Crystal record: Cu2IrRh (P-6m2)

Cu2IrRh was derived from Ru2IrRh (P-6m2; itself made from Ru by substitution) by replacing Ru by Cu.

PBEsol: plane-wave DFT, gave the structure
PET-OMat-S: machine-learned potential, relaxed for itself

Computing times, on virtual CPUs of a shared Intel Xeon (Granite Rapids) server
Method | k-points | One run
PBEsol | 16×16×5 | 2.8 min on 1 CPU
PET-OMat-S | n/a | under 1 s on 1 CPU
One run is the wall time to compute the 4-atom cell from scratch, at fixed geometry with those k-points, plus any analysis of its bands, orbitals and charges, which differs between methods.

The plasma energy is the unscreened one, from the bands' slopes on the Fermi surface, which was sampled on a fine grid of its own, and not on the k-mesh. It is not the plasmon's energy, which is shifted by transitions between bands. Among metals that have been measured, Drude fits to optical data mostly come within 10% of such values for simple and noble metals. They are up to about 40% lower for transition metals and their compounds, and lower still for strongly correlated ones. The mean over directions is a root mean square, and can be far from the value in any one direction: here the values in the basal plane and along c differ by a factor of up to 1.6. Spin-orbit coupling can matter with Ir: in tests on metals with 5d elements, it lowered the plasma energy by 5% typically and 17% at most. The product ρλ of resistivity and mean free path follows from the Fermi surface alone, which was sampled on a fine grid of its own, and not on the k-mesh. It assumes one mean free path λ for all electrons, and gives neither ρ nor λ by itself. The smaller it is, the less resistivity a thin film's or wire's surfaces add. As a guide to real films it is rough: among metals that have been measured, fits to resistivity against thickness match it for some, and are larger for most, at times tenfold. Both spins are given the same λ, though in a ferromagnet they differ. The mean over directions is a harmonic one. Spin-orbit coupling can matter with Ir: in tests on W and Pt, it raised ρλ by 10 to 25%. The spins were started parallel, and another order may lie lower.

Property | Method and value
Spin moment per atom (μB) | PBEsol gives 0.08
Volume per atom (Å³) | PBEsol gives 12.86, PET-OMat-S gives 13.36
Drude plasma energy (mean over directions), in eV | PBEsol gives 5.98
Resistivity times mean free path, ρλ (mean over directions), in 10⁻¹⁶ Ω m² | PBEsol gives 6.44

It has no band gap in PBEsol, and the states at the Fermi level are mainly Rh d and Ir d.

At 0 K, PBEsol finds no imaginary vibration at the zone centre.

The crystal is hexagonal (P-6m2). Its primitive cell in JSON:
{"lattice_angstrom": [[2.6417, 0.0, 0.0], [-1.3208, 2.2877, 0.0], [0.0, 0.0, 8.5136]], "species": ["Cu", "Cu", "Rh", "Ir"], "fractional": [[0.3333, 0.6667, 0.2484], [0.3333, 0.6667, 0.7516], [0.0, 0.0, 0.0], [0.0, 0.0, 0.5]]}